Relaxed structures: VW2CN2

One point defect at a time was put into VW2CN2: N-on-C antisite; V vacancy. The perfect cell has 24 atoms. Its lattice was held, and the atoms relaxed.

VW2CN2 (P-6m2), relaxed in r2SCAN (our DFT code):
{"group": "P-6m2", "cell": {"a": 2.856, "c": 8.278}, "sites": [["C", "1d", "1/3", "2/3", 0.5], ["N", "2h", "1/3", "2/3", 0.1605], ["V", "1e", "2/3", "1/3", 0], ["W", "2i", "2/3", "1/3", 0.3294]]}

VW2CN2 (P-6m2), relaxed in PBEsol (our DFT code):
{"group": "P-6m2", "cell": {"a": 2.842, "c": 8.245}, "sites": [["C", "1d", "1/3", "2/3", 0.5], ["N", "2h", "1/3", "2/3", 0.1595], ["V", "1e", "2/3", "1/3", 0], ["W", "2i", "2/3", "1/3", 0.329]]}

VW2CN2 (P-6m2), relaxed in BEEF-vdW (VASP):
{"group": "P-6m2", "cell": {"a": 2.872, "c": 8.339}, "sites": [["C", "1d", "1/3", "2/3", 0.5], ["N", "2h", "1/3", "2/3", 0.1604], ["V", "1e", "2/3", "1/3", 0], ["W", "2i", "2/3", "1/3", 0.3299]]}

A neutral N-on-C antisite in VW2CN2 (P-6m2), 24-atom cell, relaxed in r2SCAN (our DFT code):
{"group": "P-6m2", "cell": {"a": 5.711, "c": 8.278}, "sites": [["C", "3k", 0.5003, 0.0006, 0.5], ["N", "1b", 0, 0, 0.5], ["N", "2g", 0, 0, 0.1613], ["N", "6n", 0.0015, 0.5008, 0.161], ["V", "1e", "2/3", "1/3", 0], ["V", "3j", 0.1667, 0.3334, 0], ["W", "2i", "2/3", "1/3", 0.3294], ["W", "6n", 0.1671, 0.3343, 0.329]]}

A neutral N-on-C antisite in VW2CN2 (P-6m2), 24-atom cell, relaxed in PBEsol (our DFT code):
{"group": "P-6m2", "cell": {"a": 5.683, "c": 8.245}, "sites": [["C", "3k", 0.5002, 0.0005, 0.5], ["N", "1b", 0, 0, 0.5], ["N", "2g", 0, 0, 0.1602], ["N", "6n", 0.0014, 0.5007, 0.1599], ["V", "1e", "2/3", "1/3", 0], ["V", "3j", 0.1668, 0.3335, 0], ["W", "2i", "2/3", "1/3", 0.329], ["W", "6n", 0.167, 0.3339, 0.3287]]}

A neutral N-on-C antisite in VW2CN2 (P-6m2), 24-atom cell, relaxed in BEEF-vdW (VASP):
{"group": "P-6m2", "cell": {"a": 5.743, "c": 8.339}, "sites": [["C", "3k", 0.5002, 0.0004, 0.5], ["N", "1b", 0, 0, 0.5], ["N", "2g", 0, 0, 0.1612], ["N", "6n", 0.0015, 0.5007, 0.1608], ["V", "1e", "2/3", "1/3", 0], ["V", "3j", 0.1667, 0.3334, 0], ["W", "2i", "2/3", "1/3", 0.3299], ["W", "6n", 0.1673, 0.3346, 0.3293]]}

A neutral V vacancy in VW2CN2 (P-6m2), 24-atom cell, relaxed in r2SCAN (our DFT code):
{"group": "P-6m2", "cell": {"a": 5.711, "c": 8.278}, "sites": [["C", "1d", "1/3", "2/3", 0.5], ["C", "3k", 0.3311, 0.1656, 0.5], ["N", "2h", "1/3", "2/3", 0.1566], ["N", "6n", 0.3419, 0.1709, 0.167], ["V", "3j", 0.5014, 0.0027, 0], ["W", "2g", 0, 0, 0.321], ["W", "6n", 0.5016, 0.0032, 0.3297]]}

A neutral V vacancy in VW2CN2 (P-6m2), 24-atom cell, relaxed in PBEsol (our DFT code):
{"group": "P-6m2", "cell": {"a": 5.683, "c": 8.245}, "sites": [["C", "1d", "1/3", "2/3", 0.5], ["C", "3k", 0.3309, 0.1654, 0.5], ["N", "2h", "1/3", "2/3", 0.1557], ["N", "6n", 0.3417, 0.1709, 0.1658], ["V", "3j", 0.5017, 0.0035, 0], ["W", "2g", 0, 0, 0.3204], ["W", "6n", 0.5016, 0.0031, 0.3293]]}

A neutral V vacancy in VW2CN2 (P-6m2), 24-atom cell, relaxed in BEEF-vdW (VASP):
{"group": "P-6m2", "cell": {"a": 5.743, "c": 8.339}, "sites": [["C", "1b", 0, 0, 0.5], ["C", "3k", 0.5011, 0.0022, 0.5], ["N", "2g", 0, 0, 0.1566], ["N", "6n", 0.0078, 0.5039, 0.1668], ["V", "3j", 0.1683, 0.3366, 0], ["W", "2i", "2/3", "1/3", 0.3215], ["W", "6n", 0.1683, 0.3366, 0.3301]]}
